Relaxed structures: ZnBi2MnO6

One point defect at a time was put into ZnBi2MnO6: Zn-on-Bi antisite (site 1 of 2); Bi vacancy (site 2 of 2). The perfect cell has 30 atoms. Its lattice was held, and the atoms relaxed.

ZnBi2MnO6 (R3), spin-polarized, relaxed in HSE06:
{"group": "R3", "cell": {"a": 5.534, "c": 13.735}, "sites": [["Bi", "3a", 0, 0, 0.0025], ["Bi", "3a", 0, 0, 0.499], ["Mn", "3a", 0, 0, 0.7143], ["O", "9b", 0.0023, 0.4398, 0.4504], ["O", "9b", 0.1154, 0.7464, 0.2905], ["Zn", "3a", 0, 0, 0.2294]]}

ZnBi2MnO6 (R3), spin-polarized, relaxed in PBEsol:
{"group": "R3", "cell": {"a": 5.517, "c": 13.507}, "sites": [["Bi", "3a", 0, 0, 0.4934], ["Bi", "3a", 0, 0, 0.9961], ["Mn", "3a", 0, 0, 0.716], ["O", "9b", 0.0025, 0.4342, 0.4532], ["O", "9b", 0.1089, 0.7418, 0.2918], ["Zn", "3a", 0, 0, 0.2274]]}

ZnBi2MnO6 (R3), spin-polarized, relaxed in r2SCAN:
{"group": "R3", "cell": {"a": 5.535, "c": 13.641}, "sites": [["Bi", "3a", 0, 0, 0.4963], ["Bi", "3a", 0, 0, 0.9992], ["Mn", "3a", 0, 0, 0.7152], ["O", "9b", 0.0011, 0.4374, 0.4521], ["O", "9b", 0.1129, 0.7459, 0.2911], ["Zn", "3a", 0, 0, 0.2277]]}

ZnBi2MnO6 (R3), spin-polarized, relaxed in r2SCAN+rVV10:
{"group": "R3", "cell": {"a": 5.516, "c": 13.515}, "sites": [["Bi", "3a", 0, 0, 0.4943], ["Bi", "3a", 0, 0, 0.9969], ["Mn", "3a", 0, 0, 0.7157], ["O", "9b", 0.001, 0.4365, 0.4531], ["O", "9b", 0.112, 0.7456, 0.2916], ["Zn", "3a", 0, 0, 0.227]]}

A neutral Zn-on-Bi antisite (site 1 of 2) in ZnBi2MnO6 (R3), 30-atom cell, spin-polarized, relaxed in HSE06:
30
Lattice="-2.7669 4.7923 0 5.5337 0 0 0 0 -13.7348" pbc="T T T"
O 0.824 1.881 -13.17
O -1.549 3.138 -13.17
O 0.725 4.565 -13.17
Zn 2.767 1.597 -12.475
Bi 0 3.195 -11.453
O 1.565 0.475 -10.783
O 4.34 1.118 -10.783
O 2.395 3.199 -10.783
Mn 0 0 -9.839
Bi 2.767 1.597 -9.242
O 0.375 1.428 -8.582
O -1.718 3.754 -8.582
O 1.343 4.403 -8.582
Zn 0 3.195 -7.735
Bi 0 0 -6.877
O 2.434 0.016 -6.158
O 4.303 2.1 -6.158
O 1.564 2.677 -6.158
Mn 2.767 1.597 -5.2
Bi 0 3.195 -4.591
O 3.813 0.545 -3.942
O 1.332 1.218 -3.942
O 3.155 3.03 -3.942
Zn 0 0 -3.042
Bi 2.767 1.597 -2.247
O -0.59 1.668 -1.601
O 1.617 3.447 -1.601
O -1.027 4.469 -1.601
Mn 0 3.195 -0.644
Zn 0 0 -0.029

A neutral Zn-on-Bi antisite (site 1 of 2) in ZnBi2MnO6 (R3), 30-atom cell, spin-polarized, relaxed in PBEsol:
30
Lattice="-2.7586 4.7781 0 5.5173 0 0 0 0 -13.5069" pbc="T T T"
Zn 0 0 -13.483
O 0.841 1.861 -12.967
O -1.567 3.119 -12.967
O 0.727 4.576 -12.967
Zn 2.759 1.593 -12.261
Bi 0 3.185 -11.247
O 1.565 0.449 -10.613
O 4.346 1.131 -10.613
O 2.365 3.198 -10.613
Mn 0 0 -9.685
Bi 2.759 1.593 -9.009
O 0.42 1.426 -8.437
O -1.733 3.701 -8.437
O 1.313 4.429 -8.437
Zn 0 3.185 -7.577
Bi 0 0 -6.663
O 2.387 0.019 -6.089
O 4.307 2.058 -6.089
O 1.582 2.701 -6.089
Mn 2.759 1.593 -5.133
Bi 0 3.185 -4.416
O 3.793 0.51 -3.905
O 1.304 1.238 -3.905
O 3.179 3.03 -3.905
Zn 0 0 -2.955
Bi 2.759 1.593 -2.126
O -0.496 1.671 -1.627
O 1.559 3.513 -1.627
O -1.064 4.372 -1.627
Mn 0 3.185 -0.7

A neutral Zn-on-Bi antisite (site 1 of 2) in ZnBi2MnO6 (R3), 30-atom cell, spin-polarized, relaxed in r2SCAN:
30
Lattice="-2.7675 4.7934 0 5.5349 0 0 0 0 -13.6408" pbc="T T T"
Zn 0 0 -13.603
O 0.831 1.87 -13.085
O -1.564 3.139 -13.085
O 0.733 4.578 -13.085
Zn 2.767 1.598 -12.355
Bi 0 3.196 -11.346
O 1.575 0.475 -10.732
O 4.336 1.127 -10.732
O 2.391 3.192 -10.732
Mn 0 0 -9.788
Bi 2.767 1.598 -9.137
O 0.38 1.439 -8.532
O -1.711 3.745 -8.532
O 1.332 4.403 -8.532
Zn 0 3.196 -7.66
Bi 0 0 -6.796
O 2.427 0.011 -6.14
O 4.312 2.096 -6.14
O 1.564 2.686 -6.14
Mn 2.767 1.598 -5.179
Bi 0 3.196 -4.514
O 3.822 0.534 -3.925
O 1.319 1.216 -3.925
O 3.161 3.043 -3.925
Zn 0 0 -2.986
Bi 2.767 1.598 -2.204
O -0.561 1.668 -1.615
O 1.603 3.474 -1.615
O -1.042 4.445 -1.615
Mn 0 3.196 -0.654

A neutral Zn-on-Bi antisite (site 1 of 2) in ZnBi2MnO6 (R3), 30-atom cell, spin-polarized, relaxed in r2SCAN+rVV10:
30
Lattice="-2.7582 4.7774 0 5.5165 0 0 0 0 -13.5154" pbc="T T T"
Zn 0 0 -13.426
O 0.828 1.86 -12.969
O -1.561 3.13 -12.969
O 0.733 4.564 -12.969
Zn 2.758 1.592 -12.223
Bi 0 3.185 -11.213
O 1.574 0.473 -10.647
O 4.319 1.127 -10.647
O 2.381 3.177 -10.647
Mn 0 0 -9.706
Bi 2.758 1.592 -9.025
O 0.381 1.436 -8.462
O -1.705 3.73 -8.462
O 1.324 4.389 -8.462
Zn 0 3.185 -7.577
Bi 0 0 -6.709
O 2.414 0.01 -6.099
O 4.301 2.086 -6.099
O 1.56 2.682 -6.099
Mn 2.758 1.592 -5.14
Bi 0 3.185 -4.443
O 3.811 0.529 -3.898
O 1.311 1.213 -3.898
O 3.153 3.036 -3.898
Zn 0 0 -2.941
Bi 2.758 1.592 -2.166
O -0.557 1.667 -1.62
O 1.593 3.461 -1.62
O -1.036 4.426 -1.62
Mn 0 3.185 -0.65

A neutral Bi vacancy (site 2 of 2) in ZnBi2MnO6 (R3), 30-atom cell, spin-polarized, relaxed in HSE06:
29
Lattice="-2.7669 4.7923 0 5.5337 0 0 0 0 -13.7348" pbc="T T T"
O 0.934 1.983 -13.087
O -1.517 2.992 -13.087
O 0.583 4.61 -13.087
Zn 2.767 1.597 -12.249
Bi 0 3.195 -11.117
O 1.607 0.415 -10.766
O 4.371 1.184 -10.766
O 2.323 3.194 -10.766
Mn 0 0 -9.751
Bi 2.767 1.597 -9.164
O 0.55 1.549 -8.79
O -1.7 3.541 -8.79
O 1.15 4.494 -8.79
Zn 0 3.195 -7.708
O 2.364 0.034 -6.16
O 4.322 2.03 -6.16
O 1.614 2.728 -6.16
Mn 2.767 1.597 -5.307
Bi 0 3.195 -4.807
O 3.685 0.41 -3.941
O 1.28 1.396 -3.941
O 3.336 2.986 -3.941
Zn 0 0 -3.604
Bi 2.767 1.597 -2.214
O -0.437 1.65 -1.506
O 1.557 3.589 -1.506
O -1.12 4.346 -1.506
Mn 0 3.195 -0.536
Bi 0 0 -0.098

A neutral Bi vacancy (site 2 of 2) in ZnBi2MnO6 (R3), 30-atom cell, spin-polarized, relaxed in PBEsol:
29
Lattice="-2.7586 4.7781 0 5.5173 0 0 0 0 -13.5069" pbc="T T T"
Bi 0 0 -13.46
O 0.996 2.074 -12.917
O -1.461 2.879 -12.917
O 0.465 4.604 -12.917
Zn 2.759 1.593 -12.059
Bi 0 3.185 -11
O 1.569 0.429 -10.621
O 4.361 1.145 -10.621
O 2.345 3.205 -10.621
Mn 0 0 -9.516
Bi 2.759 1.593 -8.979
O 0.455 1.525 -8.614
O -1.665 3.622 -8.614
O 1.21 4.409 -8.614
Zn 0 3.185 -7.534
O 2.424 0.06 -6.088
O 4.254 2.069 -6.088
O 1.598 2.649 -6.088
Mn 2.759 1.593 -5.303
Bi 0 3.185 -4.51
O 3.731 0.478 -3.898
O 1.307 1.308 -3.898
O 3.238 2.992 -3.898
Zn 0 0 -3.223
Bi 2.759 1.593 -2.17
O -0.382 1.633 -1.576
O 1.536 3.631 -1.576
O -1.154 4.293 -1.576
Mn 0 3.185 -0.609

A neutral Bi vacancy (site 2 of 2) in ZnBi2MnO6 (R3), 30-atom cell, spin-polarized, relaxed in r2SCAN:
29
Lattice="-2.7675 4.7934 0 5.5349 0 0 0 0 -13.6408" pbc="T T T"
O 0.966 2.013 -13.016
O -1.507 2.95 -13.016
O 0.541 4.623 -13.016
Zn 2.767 1.598 -12.145
Bi 0 3.196 -11.028
O 1.604 0.426 -10.705
O 4.364 1.176 -10.705
O 2.335 3.191 -10.705
Mn 0 0 -9.669
Bi 2.767 1.598 -9.05
O 0.513 1.557 -8.72
O -1.675 3.571 -8.72
O 1.163 4.459 -8.72
Zn 0 3.196 -7.608
O 2.375 0.034 -6.148
O 4.318 2.039 -6.148
O 1.61 2.72 -6.148
Mn 2.767 1.598 -5.311
Bi 0 3.196 -4.71
O 3.715 0.44 -3.922
O 1.291 1.356 -3.922
O 3.296 2.997 -3.922
Zn 0 0 -3.432
Bi 2.767 1.598 -2.199
O -0.401 1.639 -1.543
O 1.549 3.627 -1.543
O -1.148 4.322 -1.543
Mn 0 3.196 -0.567
Bi 0 0 -0.062

A neutral Bi vacancy (site 2 of 2) in ZnBi2MnO6 (R3), 30-atom cell, spin-polarized, relaxed in r2SCAN+rVV10:
29
Lattice="-2.7582 4.7774 0 5.5165 0 0 0 0 -13.5154" pbc="T T T"
O 0.97 2.011 -12.91
O -1.502 2.932 -12.91
O 0.532 4.612 -12.91
Zn 2.758 1.592 -12.028
Bi 0 3.185 -10.902
O 1.595 0.428 -10.618
O 4.348 1.168 -10.618
O 2.331 3.182 -10.618
Mn 0 0 -9.588
Bi 2.758 1.592 -8.934
O 0.506 1.558 -8.642
O -1.662 3.561 -8.642
O 1.156 4.436 -8.642
Zn 0 3.185 -7.513
O 2.354 0.032 -6.102
O 4.312 2.022 -6.102
O 1.609 2.723 -6.102
Mn 2.758 1.592 -5.265
Bi 0 3.185 -4.642
O 3.702 0.438 -3.885
O 1.286 1.352 -3.885
O 3.286 2.987 -3.885
Zn 0 0 -3.34
Bi 2.758 1.592 -2.161
O -0.389 1.623 -1.553
O 1.547 3.629 -1.553
O -1.158 4.303 -1.553
Mn 0 3.185 -0.579
Bi 0 0 -0.037
